Relaxed structures: Hf6RuIn2

In Hf6RuIn2, one In atom in 6 was replaced by Zn, Ga or Ag. All runs used one cell of 27 atoms, in which the atoms and the lattice relaxed.

Hf6RuIn2 (P-62m), relaxed in r2SCAN (our DFT code):
{"group": "P-62m", "cell": {"a": 8.105, "c": 3.356}, "sites": [["Hf", "3f", 0, 0.6155, 0], ["Hf", "3g", 0, 0.2533, 0.5], ["In", "2d", "1/3", "2/3", 0.5], ["Ru", "1a", 0, 0, 0]]}

Hf6RuIn2 (P-62m), relaxed in PBEsol (our DFT code):
{"group": "P-62m", "cell": {"a": 8.049, "c": 3.311}, "sites": [["Hf", "3f", 0, 0.6169, 0], ["Hf", "3g", 0, 0.2554, 0.5], ["In", "2d", "1/3", "2/3", 0.5], ["Ru", "1a", 0, 0, 0]]}

Hf6RuIn2 (P-62m), relaxed in BEEF-vdW (VASP):
{"group": "P-62m", "cell": {"a": 8.169, "c": 3.346}, "sites": [["Hf", "3f", 0, 0.6187, 0], ["Hf", "3g", 0, 0.2556, 0.5], ["In", "2d", "1/3", "2/3", 0.5], ["Ru", "1a", 0, 0, 0]]}

Hf6RuIn2 (P-62m), relaxed in HSE06 (our DFT code):
{"group": "P-62m", "cell": {"a": 8.136, "c": 3.36}, "sites": [["Hf", "3f", 0, 0.6164, 0], ["Hf", "3g", 0, 0.2517, 0.5], ["In", "2d", "1/3", "2/3", 0.5], ["Ru", "1a", 0, 0, 0]]}

Zn substituting for In in Hf6RuIn2 (P-62m), 1 in 6, relaxed in r2SCAN (our DFT code):
{"group": "P-6", "cell": {"a": 8.063, "c": 10.04}, "sites": [["Hf", "3j", 0.4089, 0.333, 0], ["Hf", "3k", 0.057, 0.3422, 0.5], ["Hf", "6l", 0.0487, 0.3201, 0.1614], ["Hf", "6l", 0.414, 0.3338, 0.3317], ["In", "1c", "1/3", "2/3", 0], ["In", "2g", 0, 0, 0.3399], ["In", "2h", "1/3", "2/3", 0.3222], ["Ru", "1f", "2/3", "1/3", 0.5], ["Ru", "2i", "2/3", "1/3", 0.1643], ["Zn", "1a", 0, 0, 0]]}

Zn substituting for In in Hf6RuIn2 (P-62m), 1 in 6, relaxed in PBEsol (our DFT code):
{"group": "P-6", "cell": {"a": 8.006, "c": 9.906}, "sites": [["Hf", "3j", 0.406, 0.3328, 0], ["Hf", "3k", 0.0549, 0.3407, 0.5], ["Hf", "6l", 0.0479, 0.3212, 0.1613], ["Hf", "6l", 0.4121, 0.3339, 0.3315], ["In", "1c", "1/3", "2/3", 0], ["In", "2g", 0, 0, 0.3385], ["In", "2h", "1/3", "2/3", 0.3237], ["Ru", "1f", "2/3", "1/3", 0.5], ["Ru", "2i", "2/3", "1/3", 0.1636], ["Zn", "1a", 0, 0, 0]]}

Zn substituting for In in Hf6RuIn2 (P-62m), 1 in 6, relaxed in BEEF-vdW (VASP):
{"group": "P-6", "cell": {"a": 8.131, "c": 10.002}, "sites": [["Hf", "3j", 0.4058, 0.3326, 0], ["Hf", "3k", 0.052, 0.3388, 0.5], ["Hf", "6l", 0.0467, 0.3225, 0.1618], ["Hf", "6l", 0.4119, 0.3339, 0.3315], ["In", "1c", "1/3", "2/3", 0], ["In", "2g", 0, 0, 0.3374], ["In", "2h", "1/3", "2/3", 0.3257], ["Ru", "1f", "2/3", "1/3", 0.5], ["Ru", "2i", "2/3", "1/3", 0.1639], ["Zn", "1a", 0, 0, 0]]}

Zn substituting for In in Hf6RuIn2 (P-62m), 1 in 6, relaxed in HSE06 (our DFT code):
{"group": "P-6", "cell": {"a": 8.111, "c": 10.034}, "sites": [["Hf", "3j", 0.4117, 0.3331, 0], ["Hf", "3k", 0.0556, 0.3426, 0.5], ["Hf", "6l", 0.0474, 0.3212, 0.1622], ["Hf", "6l", 0.4152, 0.3333, 0.332], ["In", "1c", "1/3", "2/3", 0], ["In", "2g", 0, 0, 0.3404], ["In", "2h", "1/3", "2/3", 0.3225], ["Ru", "1f", "2/3", "1/3", 0.5], ["Ru", "2i", "2/3", "1/3", 0.1652], ["Zn", "1a", 0, 0, 0]]}

Ga substituting for In in Hf6RuIn2 (P-62m), 1 in 6, relaxed in r2SCAN (our DFT code):
{"group": "P-6", "cell": {"a": 8.051, "c": 10.066}, "sites": [["Ga", "1a", 0, 0, 0], ["Hf", "3j", 0.4076, 0.3316, 0], ["Hf", "3k", 0.0576, 0.3408, 0.5], ["Hf", "6l", 0.0494, 0.3204, 0.1622], ["Hf", "6l", 0.4148, 0.3345, 0.3325], ["In", "1c", "1/3", "2/3", 0], ["In", "2g", 0, 0, 0.3396], ["In", "2h", "1/3", "2/3", 0.3228], ["Ru", "1f", "2/3", "1/3", 0.5], ["Ru", "2i", "2/3", "1/3", 0.1634]]}

Ga substituting for In in Hf6RuIn2 (P-62m), 1 in 6, relaxed in PBEsol (our DFT code):
{"group": "P-6", "cell": {"a": 7.996, "c": 9.933}, "sites": [["Ga", "1a", 0, 0, 0], ["Hf", "3j", 0.4052, 0.3316, 0], ["Hf", "3k", 0.0559, 0.3398, 0.5], ["Hf", "6l", 0.0487, 0.3213, 0.1621], ["Hf", "6l", 0.4128, 0.3344, 0.3324], ["In", "1c", "1/3", "2/3", 0], ["In", "2g", 0, 0, 0.3386], ["In", "2h", "1/3", "2/3", 0.3238], ["Ru", "1f", "2/3", "1/3", 0.5], ["Ru", "2i", "2/3", "1/3", 0.1631]]}

Ga substituting for In in Hf6RuIn2 (P-62m), 1 in 6, relaxed in BEEF-vdW (VASP):
{"group": "P-6", "cell": {"a": 8.113, "c": 10.04}, "sites": [["Ga", "1a", 0, 0, 0], ["Hf", "3j", 0.4049, 0.3315, 0], ["Hf", "3k", 0.0536, 0.3387, 0.5], ["Hf", "6l", 0.0473, 0.3217, 0.1622], ["Hf", "6l", 0.4127, 0.3345, 0.3325], ["In", "1c", "1/3", "2/3", 0], ["In", "2g", 0, 0, 0.3378], ["In", "2h", "1/3", "2/3", 0.3249], ["Ru", "1f", "2/3", "1/3", 0.5], ["Ru", "2i", "2/3", "1/3", 0.1633]]}

Ga substituting for In in Hf6RuIn2 (P-62m), 1 in 6, relaxed in HSE06 (our DFT code):
{"group": "P-6", "cell": {"a": 8.086, "c": 10.078}, "sites": [["Ga", "1a", 0, 0, 0], ["Hf", "3j", 0.4097, 0.3317, 0], ["Hf", "3k", 0.0565, 0.3405, 0.5], ["Hf", "6l", 0.0482, 0.321, 0.1625], ["Hf", "6l", 0.416, 0.3344, 0.3328], ["In", "1c", "1/3", "2/3", 0], ["In", "2g", 0, 0, 0.3392], ["In", "2h", "1/3", "2/3", 0.3229], ["Ru", "1f", "2/3", "1/3", 0.5], ["Ru", "2i", "2/3", "1/3", 0.1641]]}

Ag substituting for In in Hf6RuIn2 (P-62m), 1 in 6, relaxed in r2SCAN (our DFT code):
{"group": "P-6", "cell": {"a": 8.107, "c": 10.003}, "sites": [["Ag", "1a", 0, 0, 0], ["Hf", "3j", 0.4166, 0.3382, 0], ["Hf", "3k", 0.0538, 0.3386, 0.5], ["Hf", "6l", 0.0491, 0.3249, 0.1635], ["Hf", "6l", 0.4137, 0.3344, 0.3324], ["In", "1c", "1/3", "2/3", 0], ["In", "2g", 0, 0, 0.3385], ["In", "2h", "1/3", "2/3", 0.3269], ["Ru", "1f", "2/3", "1/3", 0.5], ["Ru", "2i", "2/3", "1/3", 0.1675]]}

Ag substituting for In in Hf6RuIn2 (P-62m), 1 in 6, relaxed in PBEsol (our DFT code):
{"group": "P-6", "cell": {"a": 8.044, "c": 9.874}, "sites": [["Ag", "1a", 0, 0, 0], ["Hf", "3j", 0.4127, 0.3372, 0], ["Hf", "3k", 0.0515, 0.3364, 0.5], ["Hf", "6l", 0.0481, 0.3263, 0.1636], ["Hf", "6l", 0.4118, 0.3344, 0.3322], ["In", "1c", "1/3", "2/3", 0], ["In", "2g", 0, 0, 0.3363], ["In", "2h", "1/3", "2/3", 0.3285], ["Ru", "1f", "2/3", "1/3", 0.5], ["Ru", "2i", "2/3", "1/3", 0.1666]]}

Ag substituting for In in Hf6RuIn2 (P-62m), 1 in 6, relaxed in BEEF-vdW (VASP):
{"group": "P-6", "cell": {"a": 8.173, "c": 9.968}, "sites": [["Ag", "1a", 0, 0, 0], ["Hf", "3j", 0.4128, 0.337, 0], ["Hf", "3k", 0.0488, 0.335, 0.5], ["Hf", "6l", 0.0472, 0.3284, 0.1643], ["Hf", "6l", 0.4116, 0.3343, 0.3322], ["In", "1c", "1/3", "2/3", 0], ["In", "2g", 0, 0, 0.3349], ["In", "2h", "1/3", "2/3", 0.3305], ["Ru", "1f", "2/3", "1/3", 0.5], ["Ru", "2i", "2/3", "1/3", 0.1668]]}

Ag substituting for In in Hf6RuIn2 (P-62m), 1 in 6, relaxed in HSE06 (our DFT code):
{"group": "P-6", "cell": {"a": 8.15, "c": 10.013}, "sites": [["Ag", "1a", 0, 0, 0], ["Hf", "3j", 0.4205, 0.3397, 0], ["Hf", "3k", 0.0531, 0.3388, 0.5], ["Hf", "6l", 0.0476, 0.3247, 0.1634], ["Hf", "6l", 0.4158, 0.3348, 0.3329], ["In", "1c", "1/3", "2/3", 0], ["In", "2g", 0, 0, 0.3387], ["In", "2h", "1/3", "2/3", 0.3261], ["Ru", "1f", "2/3", "1/3", 0.5], ["Ru", "2i", "2/3", "1/3", 0.1682]]}
